Relaxed structures: Mg2Ge

One point defect at a time was put into Mg2Ge: Ge-on-Mg antisite; Mg-on-Ge antisite; Cu interstitial. The perfect cell has 24 atoms. Its lattice was held, and the atoms relaxed.

A neutral Ge-on-Mg antisite in Mg2Ge (Fm-3m), 24-atom cell, relaxed in rSCAN (VASP):
{"group": "F-43m", "cell": {"a": 12.723}, "sites": [["Ge", "4d", 0.25, 0.25, 0.75], ["Ge", "16e", 0.1243, 0.1243, 0.6243], ["Ge", "16e", 0.125, 0.125, 0.125], ["Mg", "4a", 0, 0, 0], ["Mg", "4b", 0, 0, 0.5], ["Mg", "4c", 0.25, 0.25, 0.25], ["Mg", "24f", 0, 0, 0.2492], ["Mg", "24g", 0.001, 0.25, 0.75]]}

A neutral Ge-on-Mg antisite in Mg2Ge (Fm-3m), 24-atom cell, relaxed in LDA (SIESTA):
{"group": "F-43m", "cell": {"a": 12.649}, "sites": [["Ge", "4d", 0.25, 0.25, 0.75], ["Ge", "16e", 0.1245, 0.1245, 0.6245], ["Ge", "16e", 0.125, 0.125, 0.125], ["Mg", "4a", 0, 0, 0], ["Mg", "4b", 0, 0, 0.5], ["Mg", "4c", 0.25, 0.25, 0.25], ["Mg", "24f", 0, 0, 0.2493], ["Mg", "24g", 0.0007, 0.25, 0.75]]}

A neutral Mg-on-Ge antisite in Mg2Ge (Fm-3m), 24-atom cell, relaxed in r2SCAN (VASP):
{"group": "Fm-3m", "cell": {"a": 12.708}, "sites": [["Ge", "4b", 0, 0, 0.5], ["Ge", "24d", 0, 0.25, 0.25], ["Mg", "4a", 0, 0, 0], ["Mg", "32f", 0.1243, 0.1243, 0.3757], ["Mg", "32f", 0.1282, 0.1282, 0.1282]]}

A neutral Mg-on-Ge antisite in Mg2Ge (Fm-3m), 24-atom cell, relaxed in PBEsol (GPAW):
{"group": "Fm-3m", "cell": {"a": 12.737}, "sites": [["Ge", "4b", 0, 0, 0.5], ["Ge", "24d", 0, 0.25, 0.25], ["Mg", "4a", 0, 0, 0], ["Mg", "32f", 0.1243, 0.1243, 0.3757], ["Mg", "32f", 0.128, 0.128, 0.128]]}

A neutral Mg-on-Ge antisite in Mg2Ge (Fm-3m), 24-atom cell, relaxed in rSCAN (VASP):
{"group": "Fm-3m", "cell": {"a": 12.723}, "sites": [["Ge", "4b", 0, 0, 0.5], ["Ge", "24d", 0, 0.25, 0.25], ["Mg", "4a", 0, 0, 0], ["Mg", "32f", 0.1243, 0.1243, 0.3757], ["Mg", "32f", 0.1281, 0.1281, 0.1281]]}

A neutral Mg-on-Ge antisite in Mg2Ge (Fm-3m), 24-atom cell, relaxed in LDA (SIESTA):
{"group": "Fm-3m", "cell": {"a": 12.649}, "sites": [["Ge", "4b", 0, 0, 0.5], ["Ge", "24d", 0, 0.25, 0.25], ["Mg", "4a", 0, 0, 0], ["Mg", "32f", 0.1243, 0.1243, 0.3757], ["Mg", "32f", 0.1279, 0.1279, 0.1279]]}

A neutral Cu interstitial in Mg2Ge (Fm-3m), 24-atom cell, relaxed in r2SCAN (VASP):
{"group": "Fm-3m", "cell": {"a": 12.708}, "sites": [["Cu", "4b", 0, 0, 0.5], ["Ge", "8c", 0.25, 0.25, 0.25], ["Ge", "24e", 0, 0, 0.2493], ["Mg", "32f", 0.1251, 0.1251, 0.1251], ["Mg", "32f", 0.1258, 0.1258, 0.3742]]}

A neutral Cu interstitial in Mg2Ge (Fm-3m), 24-atom cell, relaxed in PBEsol (GPAW):
{"group": "Fm-3m", "cell": {"a": 12.737}, "sites": [["Cu", "4b", 0, 0, 0.5], ["Ge", "8c", 0.25, 0.25, 0.25], ["Ge", "24e", 0, 0, 0.2501], ["Mg", "32f", 0.125, 0.125, 0.125], ["Mg", "32f", 0.126, 0.126, 0.374]]}

A neutral Cu interstitial in Mg2Ge (Fm-3m), 24-atom cell, relaxed in rSCAN (VASP):
{"group": "Fm-3m", "cell": {"a": 12.723}, "sites": [["Cu", "4b", 0, 0, 0.5], ["Ge", "8c", 0.25, 0.25, 0.25], ["Ge", "24e", 0, 0, 0.2497], ["Mg", "32f", 0.125, 0.125, 0.125], ["Mg", "32f", 0.1258, 0.1258, 0.3742]]}

A neutral Cu interstitial in Mg2Ge (Fm-3m), 24-atom cell, relaxed in LDA (SIESTA):
{"group": "Fm-3m", "cell": {"a": 12.649}, "sites": [["Cu", "4b", 0, 0, 0.5], ["Ge", "8c", 0.25, 0.25, 0.25], ["Ge", "24e", 0, 0, 0.2501], ["Mg", "32f", 0.1249, 0.1249, 0.1249], ["Mg", "32f", 0.1258, 0.1258, 0.3742]]}
